Computed properties of RuPtNi2Ge2 (P4mm)

This crystal was built from PdPtNi2Ge2 (P4mm) by replacing Pd by Ru.

r2SCAN: meta-GGA DFT (our DFT code), gave the structure
HSE06: hybrid DFT (our DFT code), at the r2SCAN geometry
PBEsol: plane-wave DFT (our DFT code), relaxed for itself

Computing times, on virtual CPUs of a shared AMD EPYC server
Method | k-points | One run
r2SCAN (our DFT code) | 10×10×6 | 96 s on 2 CPUs
PBEsol (our DFT code) | 10×10×6 | 2.1 min on 1 CPU
rSCAN (VASP) | 10×10×6 | not given
HSE12s (our DFT code) | 8×8×5 | 3.5 min on 6 CPUs
HSE06 (our DFT code) | 8×8×5 | 3.8 min on 6 CPUs
One run is the wall time to compute the 6-atom cell from scratch, at fixed geometry with those k-points, plus any analysis of its bands, orbitals and charges, which differs between methods.

r2SCAN tends to overstate a metal's moments. The plasma energy is the unscreened one, from the bands' slopes on the Fermi surface, which was sampled on a fine grid of its own, and not on the k-mesh. It is not the plasmon's energy, which is shifted by transitions between bands. Among metals that have been measured, Drude fits to optical data mostly come within 10% of such values for simple and noble metals. They are up to about 40% lower for transition metals and their compounds, and lower still for strongly correlated ones. The mean over directions is a root mean square. Spin-orbit coupling can matter with Pt: in tests on metals with 5d elements, it lowered the plasma energy by 5% typically and 17% at most. HSE06 tends to make a metal's bands too wide and its moments too large, so a GGA is often nearer to measurement. The spins were started parallel, and another order may lie lower.

The crystal is tetragonal (P4mm). Its primitive cell in extended XYZ format, in Å:
6
Lattice="3.5915 0 0 0 3.5915 0 0 0 6.1769" pbc="T T T"
Ni 1.796 0 0.005
Ni 0 1.796 0.005
Ge 0 0 4.609
Ge 1.796 1.796 1.549
Ru 0 0 2.179
Pt 1.796 1.796 3.997

Method | Formation energy (eV/atom) | Spin moment per atom (μB) | Volume per atom (Å³) | Drude plasma energy (mean over directions), in eV
r2SCAN | −0.251 | 0.20 | 13.28 | 2.97
HSE06 | n/a | 0.29 | n/a | n/a
PBEsol | −0.294 | 0.03 | 13.09 | 2.59

It has no band gap in r2SCAN, and the states at the Fermi level are mainly Ni d and Ru d. It has none in HSE12s or HSE06 either.

At 0 K, PBEsol finds no imaginary vibration at the zone centre.